Relaxed structures: Sc2MnGeTe5

In Sc2MnGeTe5, every Sc atom was replaced by Ga, In, Lu or Bi. Each began in the structure of Sc2MnGeTe5, and the atoms and the lattice relaxed within its symmetry.

Lu2MnGeTe5 (P3m1), held on the lattice of Sc2MnGeTe5, spin-polarized, relaxed in rev-vdW-DF2 (VASP):
{"group": "P3m1", "cell": {"a": 4.122, "c": 16.949}, "sites": [["Ge", "1c", "2/3", "1/3", 0.0958], ["Lu", "1b", "1/3", "2/3", 0.317], ["Lu", "1b", "1/3", "2/3", 0.6873], ["Mn", "1a", 0, 0, 0.8979], ["Te", "1a", 0, 0, 0.1998], ["Te", "1a", 0, 0, 0.5907], ["Te", "1b", "1/3", "2/3", 0.9928], ["Te", "1c", "2/3", "1/3", 0.4136], ["Te", "1c", "2/3", "1/3", 0.805]]}
